Trigonal CuCo2Pt from first principles

CuCo2Pt was derived from RuCo2Pt (R-3m; itself made from Co by substitution) by replacing Ru by Cu.

PBE: plane-wave DFT (VASP), gave the structure

Computing times, on virtual CPUs of a shared server
Method | k-points | One run
PBE (VASP) | 15×15×15 | 4.1 min on 4 CPUs
One run is the wall time to compute the 4-atom cell from scratch, at fixed geometry with those k-points, plus any analysis of its bands, orbitals and charges, which differs between methods.

The plasma energy is the unscreened one, from the bands' slopes on the Fermi surface, which was sampled on a fine grid of its own, and not on the k-mesh. It is not the plasmon's energy, which is shifted by transitions between bands. Among metals that have been measured, Drude fits to optical data mostly come within 10% of such values for simple and noble metals. They are up to about 40% lower for transition metals and their compounds, and lower still for strongly correlated ones. The mean over directions is a root mean square. Spin-orbit coupling can matter with Pt: in tests on metals with 5d elements, it lowered the plasma energy by 5% typically and 17% at most. Bulk CuCo2Pt was computed with parallel spins. At its relaxed geometry under PBE, one antiparallel start ends about 235 meV per magnetic atom higher, and no other order was tried.

The crystal is trigonal (R-3m). Its primitive cell in JSON:
{"lattice_angstrom": [[-2.6346, 0.0, 0.0], [1.3173, -2.2816, 0.0], [1.3173, 0.7605, 8.4649]], "species": ["Co", "Co", "Cu", "Pt"], "fractional": [[0.5054, 0.7527, 0.2581], [0.4946, 0.2473, 0.7419], [0.0, 0.5, 0.5], [0.0, 0.0, 0.0]]}

Property | PBE
Formation energy (eV/atom) | 0.101
Spin moment per atom (μB) | 0.93
Volume per atom (Å³) | 12.72
Drude plasma energy (mean over directions), in eV | 6.24

It has no band gap in PBE, and the states at the Fermi level are mainly Co d.

In PBE it is unstable against its elements.